Relaxed structures: Hg2AsBr

In Hg2AsBr, every Hg atom was replaced by Zn or Cd. Each began in the structure of Hg2AsBr, and the atoms and the lattice relaxed within its symmetry.

Zn2AsBr (R3m), relaxed in LDA (VASP):
{"group": "R3m", "cell": {"a": 4.058, "c": 19.867}, "sites": [["As", "3a", 0, 0, 0.6337], ["Br", "3a", 0, 0, 0.1241], ["Zn", "3a", 0, 0, 0.5171], ["Zn", "3a", 0, 0, 0.9751]]}

Cd2AsBr (R3m), relaxed in LDA (VASP):
{"group": "R3m", "cell": {"a": 4.392, "c": 20.873}, "sites": [["As", "3a", 0, 0, 0.3644], ["Br", "3a", 0, 0, 0.8775], ["Cd", "3a", 0, 0, 0.0234], ["Cd", "3a", 0, 0, 0.4847]]}

Cd2AsBr (R3m), held on the lattice of Hg2AsBr, relaxed in LDA (VASP):
{"group": "R3m", "cell": {"a": 4.416, "c": 21.32}, "sites": [["As", "3a", 0, 0, 0.634], ["Br", "3a", 0, 0, 0.1234], ["Cd", "3a", 0, 0, 0.5159], ["Cd", "3a", 0, 0, 0.9767]]}
